Relaxed structures: KZn2BO3Br2

In KZn2BO3Br2, a fraction x of the Zn atoms was replaced by Mg. Every composition used one cell of 9 atoms with 2 of these sites, and the atoms and the lattice relaxed.

KZn2BO3Br2 (R32), relaxed in MS1 (VASP):
{"group": "R32", "cell": {"a": 4.998, "c": 28.665}, "sites": [["B", "3b", 0, 0, 0.5], ["Br", "6c", 0, 0, 0.2759], ["K", "3a", 0, 0, 0], ["O", "9e", 0, 0.7243, 0.5], ["Zn", "6c", 0, 0, 0.1918]]}

KMgZnBO3Br2 (R3), relaxed in r2SCAN (our DFT code):
{"group": "R3", "cell": {"a": 4.966, "c": 28.81}, "sites": [["B", "3a", 0, 0, 0.499], ["Br", "3a", 0, 0, 0.278], ["Br", "3a", 0, 0, 0.7247], ["K", "3a", 0, 0, 0.0012], ["Mg", "3a", 0, 0, 0.1908], ["O", "9b", 0.0572, 0.668, 0.1662], ["Zn", "3a", 0, 0, 0.8079]]}

KMgZnBO3Br2 (R3), relaxed in PBEsol (our DFT code):
{"group": "R3", "cell": {"a": 4.978, "c": 28.376}, "sites": [["B", "3a", 0, 0, 0.4989], ["Br", "3a", 0, 0, 0.2795], ["Br", "3a", 0, 0, 0.7235], ["K", "3a", 0, 0, 0.0014], ["Mg", "3a", 0, 0, 0.1909], ["O", "9b", 0, 0.723, 0.4994], ["Zn", "3a", 0, 0, 0.8075]]}

KMgZnBO3Br2 (R3), relaxed in MS1 (VASP):
{"group": "R3", "cell": {"a": 4.995, "c": 29.096}, "sites": [["B", "3a", 0, 0, 0.4992], ["Br", "3a", 0, 0, 0.2769], ["Br", "3a", 0, 0, 0.7255], ["K", "3a", 0, 0, 0.0008], ["Mg", "3a", 0, 0, 0.1903], ["O", "9b", 0.0589, 0.6696, 0.1663], ["Zn", "3a", 0, 0, 0.8084]]}

KMg2BO3Br2 (R32), relaxed in PBEsol (our DFT code):
{"group": "R32", "cell": {"a": 4.972, "c": 28.99}, "sites": [["B", "3b", 0, 0, 0.5], ["Br", "6c", 0, 0, 0.2784], ["K", "3a", 0, 0, 0], ["Mg", "6c", 0, 0, 0.192], ["O", "9e", 0, 0.7224, 0.5]]}

KMg2BO3Br2 (R32), relaxed in MS1 (VASP):
{"group": "R32", "cell": {"a": 4.976, "c": 29.594}, "sites": [["B", "3b", 0, 0, 0.5], ["Br", "6c", 0, 0, 0.2761], ["K", "3a", 0, 0, 0], ["Mg", "6c", 0, 0, 0.1912], ["O", "9e", 0, 0.7227, 0.5]]}

KMg2BO3Br2 (R32), relaxed in HSE06 (VASP):
{"group": "R32", "cell": {"a": 4.965, "c": 29.555}, "sites": [["B", "3b", 0, 0, 0.5], ["Br", "6c", 0, 0, 0.2762], ["K", "3a", 0, 0, 0], ["Mg", "6c", 0, 0, 0.1912], ["O", "9e", 0, 0.723, 0.5]]}
